Relaxed structures from a DFT study of W on Al's site in Y3Al5O12 (Ia-3d)

They can include metastable forms and reference structures, such as a clean host or a free molecule. Learned potentials proposed many of the starting structures, and made any amorphous part.

A periodic cell (Al19O48WY12, charge +3), relaxed in r2SCAN:
80
Lattice="6.0052 6.0052 -6.0052 6.0052 6.0052 6.0052 6.0052 -6.0052 -6.0052" pbc="T T T"
O 11.622 0.555 -10.222
Al 10.47 -0.034 -8.933
O 13.221 2.381 -8.642
O 9.374 1.22 -8.398
Al 12.003 2.98 -7.502
O 8.372 3.391 -7.231
O 7.782 -0.366 -6.622
O 6.561 -4.215 -6.396
O 11.397 1.774 -6.373
O 12.612 4.207 -6.38
Al 8.987 -1.495 -6.016
Al 6.007 0 -6.007
Y 8.999 1.498 -6.023
Al 9.086 4.464 -6.041
Y 14.877 4.457 -6.02
O 6.606 1.779 -5.65
O 7.797 5.617 -5.453
O 10.214 -0.373 -5.406
O 13.79 6.362 -5.407
O 8.388 -2.636 -4.798
O 14.399 2.619 -4.793
O 9.621 3.369 -4.788
Y 6.021 -2.867 -4.457
Al 6.041 2.927 -4.466
Y 11.996 2.992 -4.51
O 6.381 -0.6 -4.209
O 12.368 0.599 -4.229
O 11.645 5.391 -4.233
O 8.626 1.215 -3.62
O 15.402 4.781 -3.641
O 9.376 7.214 -3.625
O 4.789 2.391 -3.371
O 7.231 3.639 -3.392
O 13.226 8.393 -3.388
Y 10.462 -0.013 -3.141
Al 3.004 -3.003 -3.005
Y 4.51 0.016 -2.993
Al 7.502 0.009 -2.982
Al 3.004 3.002 -3.005
Al 9.009 3.003 -3.004
Al 10.518 5.997 -3.026
Y 13.51 5.989 -3.016
Y 7.554 6.02 -2.867
O 4.792 -2.387 -2.62
O 10.788 2.366 -2.617
O 13.23 3.614 -2.639
O 8.643 -1.208 -2.383
O 2.617 1.224 -2.369
O 9.392 4.791 -2.389
O 6.373 0.615 -1.777
O 5.649 5.406 -1.781
O 11.639 6.605 -1.799
Y 6.023 3.013 -1.5
Al 11.978 3.08 -1.543
Y 11.998 8.871 -1.549
O 8.398 2.637 -1.22
O 3.619 3.386 -1.217
O 9.631 8.641 -1.21
O 4.227 -0.357 -0.602
O 10.222 0.389 -0.555
O 7.804 6.379 -0.602
O 11.412 4.226 -0.358
W 0.002 0.001 -0.001
Al 6.006 0 -0.002
Y 3.14 1.549 0.012
Al 8.933 1.541 0.032
Y 9.019 4.508 0.014
Al 6.006 6.005 -0.002
Al 9.032 7.5 0.007
O 5.406 1.798 0.371
O 6.621 4.231 0.364
O 11.46 10.222 0.388
O 10.237 6.371 0.613
O 9.646 2.616 1.222
Al 6.015 3.025 1.492
O 8.644 4.786 2.39
O 4.798 3.624 2.634
Al 7.547 6.039 2.924
Al 3.005 3.003 3.001
O 6.396 5.454 4.213

A periodic cell (Al19O48WY12, charge +1, atomic moments summing to 1.9 μB), relaxed in r2SCAN:
80
Lattice="6.0052 6.0052 -6.0052 6.0052 6.0052 6.0052 6.0052 -6.0052 -6.0052" pbc="T T T"
O 11.642 0.695 -10.086
Al 10.489 -0.001 -8.941
O 13.24 2.415 -8.625
O 9.352 1.217 -8.377
Al 12.009 2.997 -7.505
O 8.401 3.381 -7.222
O 7.784 -0.377 -6.615
O 6.65 -4.133 -6.389
O 11.401 1.781 -6.386
O 12.612 4.212 -6.371
Al 8.999 -1.499 -6.008
Y 8.997 1.494 -6.011
Al 9.074 4.477 -6.023
Y 14.93 4.477 -6.025
O 6.619 1.775 -5.646
O 10.217 -0.369 -5.402
O 7.876 5.622 -5.362
O 13.782 6.367 -5.393
O 8.402 -2.632 -4.791
O 14.413 2.633 -4.794
O 9.632 3.356 -4.793
Y 6.019 -2.939 -4.474
Al 6.015 2.939 -4.479
Y 12.003 2.991 -4.507
O 6.376 -0.597 -4.212
O 12.383 0.625 -4.248
O 11.634 5.399 -4.228
O 8.636 1.218 -3.612
O 15.4 4.796 -3.614
O 9.377 7.22 -3.609
O 4.79 2.378 -3.353
O 7.219 3.612 -3.384
O 13.229 8.4 -3.384
Y 10.495 -0.025 -3.083
Al 3.004 -3.003 -3.005
Y 4.507 0.005 -3
Al 7.509 0.005 -2.996
Al 3.004 3.003 -3.004
Al 9.01 3.003 -3.004
Al 10.509 6.001 -3.013
Y 13.505 6.001 -3.009
Y 7.526 6.031 -2.925
O 13.23 3.629 -2.654
O 4.79 -2.395 -2.626
O 10.799 2.392 -2.624
O 8.64 -1.215 -2.4
O 2.619 1.211 -2.394
O 9.382 4.787 -2.397
O 6.382 0.606 -1.781
O 5.637 5.382 -1.761
O 11.64 6.603 -1.796
Y 6.016 3.016 -1.495
Al 12.003 3.067 -1.53
Y 11.999 8.944 -1.539
O 8.386 2.648 -1.216
O 3.606 3.374 -1.215
O 9.616 8.639 -1.217
O 4.236 -0.362 -0.616
O 10.143 0.383 -0.647
O 7.801 6.377 -0.607
O 11.398 4.23 -0.363
W 0.002 0 -0.003
Al 6.006 0 -0.001
Y 3.09 1.53 0.016
Al 8.944 1.526 0.014
Y 9.022 4.512 0.003
Al 6.007 6.005 -0.001
Al 12.011 6.005 -0.002
Al 9.02 7.506 -0.001
O 5.406 1.794 0.363
O 6.619 4.226 0.379
O 11.37 10.139 0.379
O 10.234 6.384 0.606
O 9.618 2.623 1.213
Al 6.01 3.009 1.496
O 8.667 4.788 2.368
O 4.778 3.592 2.615
Al 7.532 6.007 2.932
Al 3.004 3.003 3
O 6.379 5.311 4.077

A periodic cell (Al19O48WY12, charge -1, atomic moments summing to 2 μB), relaxed in r2SCAN:
80
Lattice="6.0052 6.0052 -6.0052 6.0052 6.0052 6.0052 6.0052 -6.0052 -6.0052" pbc="T T T"
O 11.598 0.642 -10.162
Al 10.488 -0.007 -8.96
O 13.212 2.378 -8.661
O 9.363 1.219 -8.387
Al 12.02 3.001 -7.516
O 8.446 3.367 -7.221
O 7.794 -0.389 -6.614
O 6.65 -4.156 -6.422
O 11.406 1.788 -6.395
O 12.607 4.217 -6.384
Y 15.107 4.536 -6.074
Al 9.008 -1.507 -5.998
Al 6.018 0.009 -6.015
Al 12.004 0.013 -5.997
Y 9.011 1.488 -5.992
Al 9.058 4.479 -6.014
Al 12.02 5.997 -5.994
O 6.673 1.752 -5.631
O 10.225 -0.376 -5.413
O 7.856 5.591 -5.365
O 13.761 6.38 -5.34
O 8.384 -2.651 -4.806
O 14.432 2.646 -4.791
O 9.633 3.355 -4.789
Y 5.987 -3.015 -4.517
Y 12.027 3.009 -4.511
Al 6.053 2.852 -4.419
O 12.388 0.669 -4.257
O 6.38 -0.595 -4.213
O 11.62 5.398 -4.22
O 8.652 1.217 -3.588
O 15.378 4.793 -3.566
O 9.36 7.206 -3.631
O 13.228 8.425 -3.363
O 4.819 2.325 -3.29
O 7.239 3.579 -3.35
Al 2.996 -2.99 -2.994
Y 4.537 -0.006 -2.982
Al 7.528 -0.002 -3
Al 3.016 3.014 -3.012
Al 9.021 2.995 -2.991
Y 7.505 5.985 -3.017
Al 10.503 6.014 -3.004
Y 13.495 6.021 -2.998
Y 10.543 -0.065 -2.911
O 4.801 -2.399 -2.64
O 10.798 2.437 -2.637
O 13.231 3.627 -2.649
O 8.613 -1.249 -2.431
O 2.658 1.233 -2.427
O 9.375 4.798 -2.4
O 6.415 0.599 -1.766
O 5.648 5.393 -1.775
O 11.633 6.6 -1.788
Y 6.001 3.027 -1.465
Al 12.006 3.052 -1.527
Y 11.946 9.1 -1.474
O 9.581 8.614 -1.251
O 8.332 2.714 -1.19
O 3.608 3.369 -1.208
O 10.016 0.58 -0.717
O 4.234 -0.361 -0.617
O 7.8 6.381 -0.599
O 11.398 4.231 -0.361
Y 2.992 1.494 -0.02
Al 8.859 1.585 0.046
Y 9.036 4.545 -0.009
Al 9.015 7.527 -0.005
O 5.41 1.794 0.371
O 6.607 4.241 0.407
O 10.249 6.416 0.6
O 11.293 10.014 0.581
O 9.585 2.656 1.23
Al 6.003 3.008 1.52
O 8.722 4.816 2.322
O 4.757 3.577 2.605
Al 7.595 6.053 2.849
Al 2.992 2.989 2.987
O 6.59 5.288 4.005
W 5.875 5.872 5.869

A periodic cell (Al19O48WY12, charge -3), relaxed in r2SCAN:
80
Lattice="6.0052 6.0052 -6.0052 6.0052 6.0052 6.0052 6.0052 -6.0052 -6.0052" pbc="T T T"
O 11.38 0.812 -9.916
Al 9.004 -3.003 -8.993
Al 9.023 2.997 -9.008
Al 10.427 -0.043 -8.813
O 13.278 2.44 -8.606
O 9.27 1.181 -8.293
Al 12.02 2.994 -7.55
O 8.45 3.357 -7.225
O 6.822 -3.906 -6.631
O 7.762 -0.425 -6.6
O 11.416 1.758 -6.43
O 12.605 4.206 -6.381
Al 9 -1.545 -5.996
Y 8.981 1.457 -5.987
Al 9.204 4.421 -6.049
Y 15.086 4.532 -5.97
W 6.224 -5.782 -5.784
O 6.634 1.791 -5.657
O 10.211 -0.377 -5.414
O 13.799 6.355 -5.375
O 8.098 5.378 -5.202
O 14.417 2.658 -4.793
O 9.721 3.267 -4.822
O 8.448 -2.601 -4.738
Y 6.046 -3.192 -4.587
Al 6.014 2.975 -4.488
Y 12.027 2.975 -4.547
O 6.39 -0.525 -4.226
O 12.358 0.627 -4.214
O 11.584 5.41 -4.247
O 8.665 1.211 -3.599
O 15.369 4.785 -3.562
O 9.409 7.271 -3.566
O 4.797 2.388 -3.359
O 7.229 3.515 -3.357
O 13.22 8.411 -3.345
Y 7.42 6.044 -3.198
Y 4.528 -0.02 -3.01
Al 7.533 -0.005 -3.005
Al 9.007 3.017 -3.007
Al 10.464 6.013 -3.01
Y 13.467 6.021 -3.029
Al 9.015 9.015 -2.994
Y 10.539 0.036 -2.92
O 13.192 3.716 -2.74
O 4.777 -2.407 -2.633
O 10.792 2.441 -2.645
O 2.649 1.223 -2.491
O 8.668 -1.194 -2.37
O 9.376 4.775 -2.406
O 6.422 0.606 -1.784
O 11.632 6.596 -1.798
O 5.621 5.298 -1.721
Al 11.968 3.196 -1.582
Y 5.986 2.994 -1.478
Y 12.045 9.084 -1.472
O 8.393 2.647 -1.209
O 3.599 3.373 -1.23
O 9.639 8.666 -1.192
O 4.287 -0.387 -0.707
O 10.16 0.418 -0.66
O 7.785 6.388 -0.522
O 11.302 4.284 -0.385
Al 6.006 0.007 -0.017
Y 2.813 1.417 0.041
Al 8.977 1.518 0.011
Y 9 4.527 -0.02
Al 6.012 5.987 0.001
Al 11.993 6.005 0.007
Al 9.005 7.531 -0.004
O 5.477 1.779 0.384
O 6.609 4.219 0.415
O 11.348 10.165 0.419
O 10.226 6.42 0.607
O 9.518 2.649 1.225
Al 5.999 2.999 1.528
O 8.653 4.795 2.388
O 4.812 3.635 2.666
Al 7.525 6.014 2.971
O 6.431 5.343 4.159

A periodic cell (Al19O48WY12, charge -3, atomic moments summing to 1.7 μB), relaxed in r2SCAN:
80
Lattice="6.0052 6.0052 -6.0052 6.0052 6.0052 6.0052 6.0052 -6.0052 -6.0052" pbc="T T T"
O 11.513 0.627 -10.201
Al 10.483 -0.024 -8.963
O 13.236 2.39 -8.613
O 9.361 1.203 -8.385
Al 12.022 3.019 -7.521
O 8.494 3.348 -7.236
O 7.8 -0.398 -6.61
O 6.649 -4.183 -6.5
O 11.406 1.801 -6.411
O 12.589 4.229 -6.375
Y 15.117 4.548 -6.064
Al 9.027 -1.508 -5.999
Al 6.029 0.002 -5.999
Al 12.015 0.025 -6.008
Y 9.019 1.483 -5.986
Al 9.073 4.475 -6.038
Al 12.007 6.016 -5.985
O 6.694 1.755 -5.632
O 10.242 -0.367 -5.455
O 7.837 5.519 -5.409
O 13.74 6.375 -5.314
O 8.4 -2.598 -4.78
O 14.429 2.653 -4.79
O 9.64 3.359 -4.8
Y 6.044 -3.129 -4.532
Y 12.019 3.009 -4.518
Al 6.044 2.852 -4.429
O 12.389 0.708 -4.267
O 6.401 -0.56 -4.206
O 11.604 5.402 -4.213
O 8.663 1.226 -3.594
O 9.407 7.228 -3.614
O 15.359 4.778 -3.536
O 7.233 3.558 -3.363
O 13.233 8.413 -3.356
O 4.819 2.321 -3.286
Y 7.476 6.039 -3.138
Al 3.008 -2.998 -3.007
Y 4.553 -0.009 -2.972
Al 7.555 0.005 -2.994
Al 3.005 2.999 -3.001
Al 9.003 3.004 -2.999
Al 10.497 6.011 -2.986
Y 13.494 6.023 -2.993
Y 10.602 -0.032 -2.783
O 13.214 3.628 -2.656
O 4.807 -2.405 -2.646
O 10.777 2.475 -2.637
O 2.647 1.222 -2.458
O 8.622 -1.242 -2.4
O 9.364 4.799 -2.411
O 6.438 0.599 -1.755
O 5.648 5.395 -1.78
O 11.639 6.562 -1.771
Y 5.995 3.045 -1.459
Al 11.994 3.055 -1.527
Y 11.967 9.171 -1.432
O 8.32 2.715 -1.184
O 3.592 3.361 -1.207
O 9.588 8.622 -1.245
O 9.968 0.582 -0.695
O 4.244 -0.358 -0.617
O 7.807 6.391 -0.573
O 11.403 4.228 -0.354
Y 2.902 1.481 0.042
Y 9.047 4.545 -0.017
Al 9.018 7.54 -0.004
Al 8.827 1.585 0.064
O 5.435 1.808 0.389
O 6.604 4.255 0.43
O 10.261 6.435 0.594
O 11.239 10.01 0.612
O 9.557 2.652 1.231
Al 6.002 3.021 1.547
O 8.746 4.823 2.299
O 4.754 3.587 2.623
Al 7.592 6.044 2.817
Al 3.005 3.006 3.001
O 6.632 5.173 3.914
W 5.837 5.82 5.78

A periodic cell (Al19O48WY12, charge -2, atomic moments summing to 1 μB), relaxed in r2SCAN:
80
Lattice="6.0052 6.0052 -6.0052 6.0052 6.0052 6.0052 6.0052 -6.0052 -6.0052" pbc="T T T"
W 12.172 0.18 -11.791
O 11.387 0.85 -9.907
Al 9.02 2.995 -9.012
Al 10.428 -0.033 -8.82
O 13.277 2.444 -8.616
O 9.268 1.183 -8.295
Al 12.023 2.993 -7.542
O 8.446 3.351 -7.234
O 6.782 -3.998 -6.61
O 7.769 -0.416 -6.596
O 11.416 1.763 -6.421
O 12.611 4.206 -6.377
Al 9.194 4.423 -6.068
Al 9.008 -1.524 -5.993
Y 8.982 1.466 -5.988
Y 15.047 4.522 -5.981
O 6.627 1.787 -5.652
O 10.219 -0.369 -5.404
O 13.782 6.365 -5.377
O 8.055 5.432 -5.32
O 14.42 2.651 -4.792
O 9.705 3.291 -4.823
O 8.457 -2.605 -4.746
Y 6.056 -3.141 -4.557
Al 6.009 2.968 -4.487
Y 12.022 2.975 -4.542
O 6.394 -0.556 -4.22
O 12.367 0.622 -4.216
O 11.593 5.41 -4.239
O 8.663 1.211 -3.6
O 15.372 4.788 -3.565
O 9.408 7.261 -3.585
O 4.797 2.389 -3.351
O 7.232 3.541 -3.378
O 13.216 8.405 -3.355
Y 7.424 6.038 -3.203
Y 4.528 -0.018 -3.008
Al 7.531 -0.003 -3.001
Al 3 2.999 -2.989
Al 9.008 3.017 -3.01
Al 10.472 6.01 -3.003
Y 13.47 6.014 -3.02
Al 9.021 9.017 -2.986
Y 10.537 0.029 -2.939
O 13.2 3.691 -2.721
O 4.784 -2.406 -2.633
O 10.791 2.433 -2.647
O 2.653 1.218 -2.457
O 8.671 -1.192 -2.368
O 9.37 4.779 -2.411
O 6.416 0.61 -1.782
O 11.632 6.596 -1.791
O 5.623 5.305 -1.73
Al 11.98 3.156 -1.575
Y 6.002 3.004 -1.487
Y 12.044 9.063 -1.48
O 8.387 2.648 -1.214
O 3.59 3.365 -1.214
O 9.638 8.662 -1.195
O 4.288 -0.372 -0.682
O 10.156 0.419 -0.624
O 7.79 6.387 -0.547
O 11.334 4.258 -0.378
Al 6.008 0.008 -0.011
Al 8.959 1.525 0.017
Y 9.003 4.526 -0.022
Al 6.019 5.992 -0.003
Al 11.999 5.999 0.01
Al 9.01 7.522 -0.004
Y 2.918 1.467 0.066
O 5.427 1.792 0.381
O 6.615 4.217 0.406
O 11.345 10.166 0.418
O 10.23 6.405 0.609
O 9.534 2.653 1.22
Al 5.999 3.005 1.522
O 8.656 4.795 2.39
O 4.812 3.635 2.665
Al 7.528 6.014 2.974
O 6.431 5.354 4.171

A periodic cell (Al19O48WY12, atomic moments summing to 2.8 μB), relaxed in r2SCAN:
80
Lattice="6.0052 6.0052 -6.0052 6.0052 6.0052 6.0052 6.0052 -6.0052 -6.0052" pbc="T T T"
O 11.631 0.725 -10.065
Al 10.49 0.004 -8.939
O 13.237 2.416 -8.634
O 9.346 1.217 -8.373
Al 12.012 2.999 -7.511
O 8.416 3.385 -7.213
O 7.785 -0.386 -6.614
O 6.73 -4.059 -6.39
O 11.406 1.78 -6.391
O 12.612 4.212 -6.373
Al 9.006 -1.503 -6.007
Al 6.006 0 -6.007
Y 8.996 1.491 -6.009
Al 9.081 4.483 -6.004
Y 14.978 4.495 -6.027
O 6.637 1.763 -5.64
O 10.22 -0.366 -5.408
O 13.773 6.372 -5.377
O 7.954 5.623 -5.283
O 8.422 -2.624 -4.782
O 14.412 2.634 -4.791
O 9.647 3.339 -4.791
Y 6.027 -2.965 -4.5
Al 6.002 2.932 -4.485
Y 12.012 2.994 -4.511
O 6.373 -0.598 -4.215
O 12.377 0.631 -4.242
O 11.624 5.399 -4.228
O 8.64 1.217 -3.607
O 15.397 4.799 -3.6
O 9.387 7.23 -3.593
O 7.213 3.598 -3.387
O 13.228 8.406 -3.375
O 4.79 2.365 -3.34
Al 3.004 -3.003 -3.004
Y 4.511 0.002 -2.994
Al 7.511 0.001 -3.002
Y 10.499 -0.021 -3.043
Al 3.004 3.003 -3.004
Al 9.01 3.003 -3.004
Y 7.523 6.025 -2.965
Al 10.507 6.005 -3.006
Y 13.502 6.003 -3.015
O 13.229 3.641 -2.667
O 4.791 -2.401 -2.635
O 10.806 2.406 -2.621
O 8.631 -1.225 -2.417
O 2.621 1.207 -2.408
O 9.379 4.788 -2.401
O 6.393 0.606 -1.782
O 5.642 5.375 -1.766
O 11.644 6.605 -1.794
Y 6.007 3.014 -1.494
Al 12.016 3.074 -1.523
Y 11.991 8.97 -1.513
O 8.371 2.665 -1.218
O 3.607 3.373 -1.217
O 9.596 8.631 -1.227
O 10.065 0.382 -0.726
O 4.246 -0.367 -0.633
O 7.798 6.373 -0.6
O 11.381 4.243 -0.369
W 0.002 0 -0.002
Al 6.006 0 -0.001
Y 3.041 1.51 0.019
Al 8.938 1.521 -0.005
Y 9.022 4.515 -0.001
Al 6.007 6.005 -0.001
Al 9.012 7.51 -0.002
O 5.406 1.793 0.364
O 6.613 4.226 0.384
O 11.288 10.064 0.38
O 10.233 6.393 0.606
O 9.603 2.62 1.205
Al 6.006 3.006 1.502
O 8.672 4.788 2.363
O 4.781 3.59 2.624
Al 7.53 6.002 2.93
Al 3.004 3.003 3.001
O 6.389 5.281 4.057

A periodic cell (Al19O48WY12, charge +2, atomic moments summing to 1 μB), relaxed in r2SCAN:
80
Lattice="6.0052 6.0052 -6.0052 6.0052 6.0052 6.0052 6.0052 -6.0052 -6.0052" pbc="T T T"
O 11.626 0.61 -10.174
Al 10.479 -0.027 -8.948
O 13.231 2.393 -8.635
O 9.366 1.211 -8.395
Al 12.006 2.985 -7.505
O 8.386 3.376 -7.233
O 7.784 -0.378 -6.622
O 6.6 -4.161 -6.385
O 11.4 1.773 -6.381
O 12.615 4.206 -6.378
Al 8.994 -1.501 -6.013
Y 8.996 1.493 -6.022
Al 9.082 4.46 -6.042
Y 14.915 4.461 -6.017
O 6.616 1.767 -5.646
O 10.216 -0.376 -5.404
O 7.808 5.594 -5.45
O 13.79 6.359 -5.404
O 8.401 -2.633 -4.791
O 14.405 2.619 -4.796
O 9.624 3.361 -4.792
Y 6.025 -2.909 -4.471
Al 6.025 2.932 -4.478
Y 11.998 2.988 -4.512
O 6.383 -0.607 -4.212
O 12.377 0.604 -4.238
O 11.639 5.391 -4.233
O 8.634 1.209 -3.616
O 15.397 4.779 -3.631
O 9.367 7.206 -3.629
O 4.789 2.379 -3.363
O 7.226 3.622 -3.391
O 13.227 8.391 -3.388
Y 10.482 -0.023 -3.119
Y 4.511 0.006 -2.997
Al 7.507 0.001 -2.988
Al 9.008 2.998 -3.006
Al 10.511 5.995 -3.024
Y 13.508 5.99 -3.013
Al 9.008 9.003 -3.006
Y 7.533 6.02 -2.894
O 13.229 3.617 -2.651
O 4.79 -2.395 -2.624
O 10.79 2.375 -2.623
O 8.65 -1.21 -2.382
O 2.62 1.218 -2.381
O 9.383 4.788 -2.397
O 6.379 0.606 -1.779
O 5.639 5.392 -1.774
O 11.636 6.602 -1.8
Y 6.018 3.007 -1.503
Al 11.991 3.066 -1.536
Y 11.994 8.904 -1.538
O 8.393 2.637 -1.219
O 3.612 3.376 -1.216
O 9.617 8.629 -1.221
O 4.227 -0.362 -0.607
O 10.209 0.403 -0.562
O 7.8 6.372 -0.609
O 11.402 4.231 -0.367
Al 6.006 -0.005 -0.004
Y 3.098 1.535 0.005
Al 8.935 1.537 0.029
Y 9.021 4.506 0.01
Al 6.006 6.001 -0.004
Al 12.012 6.002 -0.003
Al 9.024 7.496 0
O 5.402 1.79 0.366
O 6.617 4.223 0.369
O 11.418 10.157 0.373
O 10.234 6.374 0.611
O 9.631 2.621 1.221
Al 6.011 3.011 1.493
O 8.651 4.786 2.384
O 4.787 3.603 2.624
Al 7.538 6.023 2.937
Al 9.009 2.998 2.999
Al 9.009 9.003 2.998
O 6.39 5.386 4.161
W 6.006 6.001 6.001

A periodic cell (Al19O48WY12, charge +3), relaxed in r2SCAN:
80
Lattice="6.0052 6.0052 -6.0052 6.0052 6.0052 6.0052 6.0052 -6.0052 -6.0052" pbc="T T T"
O 11.631 0.632 -10.213
Al 10.513 -0.001 -9.008
Al 9.022 2.993 -8.982
O 13.247 2.401 -8.655
O 9.389 1.201 -8.379
Al 12.012 3.005 -7.516
O 8.412 3.383 -7.206
O 7.77 -0.355 -6.607
O 6.603 -4.203 -6.39
O 11.428 1.761 -6.402
O 12.596 4.221 -6.36
Al 9.007 -1.493 -6.003
Y 9.024 1.508 -6.007
Al 9.011 4.522 -5.997
Y 15.032 4.497 -6.005
Al 6.042 -0.028 -5.872
O 6.589 1.782 -5.652
O 10.222 -0.366 -5.401
O 7.812 5.673 -5.357
O 13.776 6.361 -5.406
O 8.426 -2.65 -4.786
O 14.418 2.621 -4.806
O 9.622 3.411 -4.756
Y 5.988 -3.003 -4.518
Y 12.069 2.867 -4.528
Al 6.007 3 -4.497
O 6.378 -0.644 -4.181
O 12.394 0.586 -4.234
O 11.633 5.37 -4.239
O 8.636 1.18 -3.648
O 15.395 4.804 -3.634
O 9.386 7.233 -3.64
O 4.793 2.399 -3.37
O 7.243 3.602 -3.359
O 13.206 8.358 -3.336
Al 8.972 -2.869 -2.977
Y 4.487 0 -3.003
Al 7.507 0.001 -3.003
Y 10.524 0.002 -3.003
Al 8.973 2.871 -3.03
Y 7.365 6.002 -3.002
W 10.513 5.999 -3.004
Y 13.646 6.002 -3.003
O 10.791 2.405 -2.658
O 13.208 3.652 -2.669
O 4.792 -2.4 -2.638
O 8.636 -1.179 -2.359
O 2.621 1.232 -2.418
O 9.386 4.774 -2.368
O 6.378 0.645 -1.824
O 5.625 5.374 -1.798
O 11.631 6.642 -1.772
Y 5.99 3.006 -1.494
Al 12.007 3.014 -1.52
Y 12.068 9.147 -1.471
O 9.621 8.6 -1.253
O 8.424 2.649 -1.221
O 3.587 3.4 -1.242
O 4.224 -0.346 -0.599
O 10.223 0.366 -0.605
O 7.812 6.34 -0.649
O 11.396 4.254 -0.408
Al 6.042 0.026 -0.134
Y 2.945 1.529 -0.14
Al 11.998 0.026 0.007
Al 9.008 1.493 -0.005
Al 5.992 5.979 -0.009
Al 9.013 7.49 -0.011
Y 8.953 4.477 0.135
O 5.391 1.751 0.406
O 6.603 4.203 0.383
O 11.427 10.251 0.397
O 10.23 6.352 0.598
O 9.591 2.604 1.242
Al 6.002 2.992 1.518
O 8.626 4.773 2.415
O 4.785 3.598 2.657
Al 7.509 6.005 3.002
Al 9.023 9.018 2.976
O 6.388 5.419 4.231

A periodic cell (Al19O48WY12, charge +1, atomic moments summing to 1.8 μB), relaxed in r2SCAN:
80
Lattice="6.0052 6.0052 -6.0052 6.0052 6.0052 6.0052 6.0052 -6.0052 -6.0052" pbc="T T T"
O 11.621 0.607 -10.232
Al 10.512 0 -9.009
O 13.201 2.417 -8.646
O 9.399 1.222 -8.402
Al 11.991 3.01 -7.511
O 8.413 3.372 -7.22
O 7.817 -0.361 -6.593
O 6.601 -4.215 -6.378
O 11.396 1.791 -6.376
O 12.624 4.215 -6.391
Al 9.028 -1.498 -5.998
Al 12.003 0 -6.001
Y 9.016 1.509 -5.997
Al 9.004 4.509 -6.006
Y 15.021 4.497 -6.015
Al 6.044 -0.004 -5.947
O 6.619 1.79 -5.622
O 10.234 -0.365 -5.386
O 7.778 5.63 -5.407
O 13.822 6.366 -5.419
O 8.395 -2.618 -4.794
O 14.418 2.633 -4.792
O 9.611 3.409 -4.762
Y 5.999 -2.997 -4.509
Al 5.986 2.995 -4.501
Y 12.049 2.959 -4.514
O 11.784 5.348 -4.259
O 6.375 -0.614 -4.207
O 12.383 0.611 -4.214
O 9.23 7.254 -3.66
O 8.641 1.204 -3.618
O 15.405 4.783 -3.61
O 4.779 2.382 -3.368
O 7.196 3.588 -3.366
O 13.24 8.402 -3.378
Al 3.011 -2.997 -3.005
Al 8.97 -2.949 -3
Y 4.499 0 -3.003
Al 7.508 0 -3.003
Y 10.515 0 -3.004
Al 8.97 2.949 -3.007
Al 3.011 2.997 -3.002
Y 7.413 6.006 -3.003
W 10.518 6.005 -3.004
Y 13.613 6.005 -3.004
O 4.779 -2.382 -2.639
O 10.789 2.423 -2.641
O 13.24 3.608 -2.629
O 8.641 -1.203 -2.389
O 2.629 1.212 -2.395
O 9.229 4.757 -2.346
O 6.375 0.614 -1.8
O 5.616 5.397 -1.78
O 11.783 6.662 -1.749
Y 5.998 2.996 -1.496
Al 12.015 3.006 -1.508
Y 12.049 9.051 -1.494
O 8.395 2.618 -1.213
O 3.616 3.372 -1.213
O 9.611 8.602 -1.244
O 4.226 -0.363 -0.584
O 10.234 0.365 -0.621
O 7.778 6.38 -0.601
O 11.408 4.246 -0.402
Al 6.044 0.004 -0.06
Al 12.004 0 -0.006
Y 2.966 1.509 -0.042
Al 9.027 1.498 -0.009
Y 8.97 4.496 0.04
Al 9.003 7.501 -0.001
O 5.403 1.759 0.401
O 6.601 4.216 0.371
O 11.396 10.219 0.368
O 10.231 6.368 0.582
O 9.622 2.633 1.211
Al 6.01 2.999 1.506
O 8.634 4.793 2.393
O 4.783 3.583 2.639
Al 7.506 6.005 3.002
O 6.378 5.395 4.213

A periodic cell (Al19O48WY12, charge -1, atomic moments summing to 1.8 μB), relaxed in r2SCAN:
80
Lattice="6.0052 6.0052 -6.0052 6.0052 6.0052 6.0052 6.0052 -6.0052 -6.0052" pbc="T T T"
O 11.611 0.59 -10.249
Al 10.517 0 -9.009
O 13.181 2.445 -8.618
O 9.414 1.235 -8.414
Al 11.974 3.021 -7.497
O 8.42 3.367 -7.224
O 7.846 -0.381 -6.562
O 6.589 -4.219 -6.385
O 11.381 1.814 -6.354
O 12.633 4.225 -6.406
Al 9.05 -1.506 -5.989
Al 6.055 -0.011 -5.969
Al 12.006 0.02 -5.986
Y 9.009 1.505 -6.002
Al 9.009 4.502 -6.002
Y 15.013 4.501 -6.009
O 6.628 1.78 -5.606
O 13.851 6.386 -5.45
O 10.245 -0.36 -5.38
O 7.759 5.601 -5.449
O 8.38 -2.594 -4.791
O 14.425 2.638 -4.788
O 9.604 3.397 -4.762
Y 6.012 -3.017 -4.502
Al 5.968 2.984 -4.516
Y 12.021 3.047 -4.482
O 11.893 5.366 -4.273
O 6.375 -0.609 -4.206
O 12.379 0.624 -4.201
O 9.128 7.272 -3.698
O 8.64 1.206 -3.613
O 15.42 4.77 -3.598
O 4.773 2.376 -3.368
O 7.175 3.56 -3.393
O 13.259 8.438 -3.403
Al 8.961 -2.976 -3.008
Y 4.502 0 -3.003
Al 7.509 0 -3.003
Y 10.514 0 -3.004
Al 3.011 2.987 -2.989
Al 8.961 2.976 -2.999
Y 7.462 6.006 -3.004
W 10.518 6.004 -3.004
Y 13.585 6.005 -3.004
O 4.772 -2.376 -2.639
O 10.77 2.409 -2.615
O 13.259 3.572 -2.604
O 8.641 -1.206 -2.394
O 2.636 1.201 -2.39
O 9.127 4.738 -2.308
O 6.375 0.609 -1.802
O 5.606 5.415 -1.764
O 11.892 6.645 -1.734
Y 6.011 3.016 -1.502
Al 12.002 3.02 -1.504
Y 12.022 8.963 -1.527
O 8.379 2.593 -1.216
O 3.629 3.361 -1.199
O 9.604 8.615 -1.245
O 4.239 -0.383 -0.586
O 10.244 0.36 -0.628
O 7.759 6.409 -0.558
O 11.408 4.237 -0.373
Al 6.056 0.01 -0.038
Y 2.971 1.49 0.023
Al 9.05 1.506 -0.018
Y 8.975 4.515 -0.023
Al 9.009 7.508 -0.005
O 11.381 10.196 0.346
O 5.403 1.767 0.372
O 6.589 4.219 0.378
O 10.244 6.388 0.585
O 9.634 2.644 1.197
Al 5.997 2.986 1.503
O 8.642 4.804 2.388
O 4.765 3.596 2.614
Al 9.016 3.018 2.987
Al 7.506 6.005 3.002
O 6.374 5.381 4.199
Al 6.001 5.985 5.984
